Relaxed structures: Rh3NiAl4

One point defect at a time was put into Rh3NiAl4: Rh-on-Al antisite (8-fold site); Al-on-Ni antisite. The perfect cell has 32 atoms. Its lattice was held, and the atoms relaxed.

Rh3NiAl4 (P4/mmm), relaxed in BEEF-vdW (VASP):
{"group": "P4/mmm", "cell": {"a": 2.995, "c": 11.844}, "sites": [["Al", "2h", 0.5, 0.5, 0.1164], ["Al", "2h", 0.5, 0.5, 0.3718], ["Ni", "1a", 0, 0, 0], ["Rh", "1b", 0, 0, 0.5], ["Rh", "2g", 0, 0, 0.2444]]}

A neutral Rh-on-Al antisite (8-fold site) in Rh3NiAl4 (P4/mmm), 32-atom cell, relaxed in r2SCAN (our DFT code):
{"group": "I4mm", "cell": {"a": 5.933, "c": 23.381}, "sites": [["Al", "2a", 0, 0, 0.0652], ["Al", "2a", 0, 0, 0.1919], ["Al", "2a", 0, 0, 0.31], ["Al", "2a", 0, 0, 0.5622], ["Al", "2a", 0, 0, 0.6915], ["Al", "2a", 0, 0, 0.8073], ["Al", "2a", 0, 0, 0.9357], ["Al", "4b", 0, 0.5, 0.0643], ["Al", "4b", 0, 0.5, 0.1916], ["Al", "4b", 0, 0.5, 0.3083], ["Al", "4b", 0, 0.5, 0.4359], ["Ni", "8c", 0.25, 0.25, 0.2494], ["Rh", "2a", 0, 0, 0.436], ["Rh", "8c", 0.2462, 0.2462, 0.0018], ["Rh", "8c", 0.2469, 0.2469, 0.8699], ["Rh", "8c", 0.2497, 0.2497, 0.6288]]}

A neutral Rh-on-Al antisite (8-fold site) in Rh3NiAl4 (P4/mmm), 32-atom cell, relaxed in PBEsol (our DFT code):
{"group": "I4mm", "cell": {"a": 5.919, "c": 23.382}, "sites": [["Al", "2a", 0, 0, 0.0653], ["Al", "2a", 0, 0, 0.1918], ["Al", "2a", 0, 0, 0.3102], ["Al", "2a", 0, 0, 0.5621], ["Al", "2a", 0, 0, 0.6914], ["Al", "2a", 0, 0, 0.8073], ["Al", "2a", 0, 0, 0.9358], ["Al", "4b", 0, 0.5, 0.0643], ["Al", "4b", 0, 0.5, 0.1916], ["Al", "4b", 0, 0.5, 0.3083], ["Al", "4b", 0, 0.5, 0.436], ["Ni", "8c", 0.2498, 0.2498, 0.2494], ["Rh", "2a", 0, 0, 0.436], ["Rh", "8c", 0.2463, 0.2463, 0.0017], ["Rh", "8c", 0.247, 0.247, 0.87], ["Rh", "8c", 0.2496, 0.2496, 0.6287]]}

A neutral Rh-on-Al antisite (8-fold site) in Rh3NiAl4 (P4/mmm), 32-atom cell, relaxed in BEEF-vdW (VASP):
{"group": "I4mm", "cell": {"a": 5.991, "c": 23.688}, "sites": [["Al", "2a", 0, 0, 0.0655], ["Al", "2a", 0, 0, 0.1917], ["Al", "2a", 0, 0, 0.3103], ["Al", "2a", 0, 0, 0.562], ["Al", "2a", 0, 0, 0.6915], ["Al", "2a", 0, 0, 0.807], ["Al", "2a", 0, 0, 0.9358], ["Al", "4b", 0, 0.5, 0.0644], ["Al", "4b", 0, 0.5, 0.1916], ["Al", "4b", 0, 0.5, 0.3082], ["Al", "4b", 0, 0.5, 0.436], ["Ni", "8c", 0.2495, 0.2495, 0.2494], ["Rh", "2a", 0, 0, 0.436], ["Rh", "8c", 0.2457, 0.2457, 0.002], ["Rh", "8c", 0.2463, 0.2463, 0.8698], ["Rh", "8c", 0.2496, 0.2496, 0.6288]]}

A neutral Al-on-Ni antisite in Rh3NiAl4 (P4/mmm), 32-atom cell, relaxed in r2SCAN (our DFT code):
{"group": "I4/mmm", "cell": {"a": 5.933, "c": 23.381}, "sites": [["Al", "2a", 0, 0, 0], ["Al", "16m", 0.24, 0.24, 0.4399], ["Al", "16m", 0.2473, 0.2473, 0.1865], ["Ni", "2b", 0, 0, 0.5], ["Ni", "4c", 0, 0.5, 0], ["Rh", "4d", 0, 0.5, 0.25], ["Rh", "4e", 0, 0, 0.1195], ["Rh", "4e", 0, 0, 0.25], ["Rh", "4e", 0, 0, 0.3746], ["Rh", "8g", 0, 0.5, 0.1234]]}

A neutral Al-on-Ni antisite in Rh3NiAl4 (P4/mmm), 32-atom cell, relaxed in PBEsol (our DFT code):
{"group": "I4/mmm", "cell": {"a": 5.919, "c": 23.382}, "sites": [["Al", "2a", 0, 0, 0], ["Al", "16m", 0.2399, 0.2399, 0.4398], ["Al", "16m", 0.2472, 0.2472, 0.1865], ["Ni", "2b", 0, 0, 0.5], ["Ni", "4c", 0, 0.5, 0], ["Rh", "4d", 0, 0.5, 0.25], ["Rh", "4e", 0, 0, 0.1195], ["Rh", "4e", 0, 0, 0.25], ["Rh", "4e", 0, 0, 0.3744], ["Rh", "8g", 0, 0.5, 0.1235]]}

A neutral Al-on-Ni antisite in Rh3NiAl4 (P4/mmm), 32-atom cell, relaxed in BEEF-vdW (VASP):
{"group": "I4/mmm", "cell": {"a": 5.991, "c": 23.688}, "sites": [["Al", "2a", 0, 0, 0], ["Al", "16m", 0.24, 0.24, 0.44], ["Al", "16m", 0.2472, 0.2472, 0.1865], ["Ni", "2b", 0, 0, 0.5], ["Ni", "4c", 0, 0.5, 0], ["Rh", "4d", 0, 0.5, 0.25], ["Rh", "4e", 0, 0, 0.1192], ["Rh", "4e", 0, 0, 0.2498], ["Rh", "4e", 0, 0, 0.3744], ["Rh", "8g", 0, 0.5, 0.1235]]}
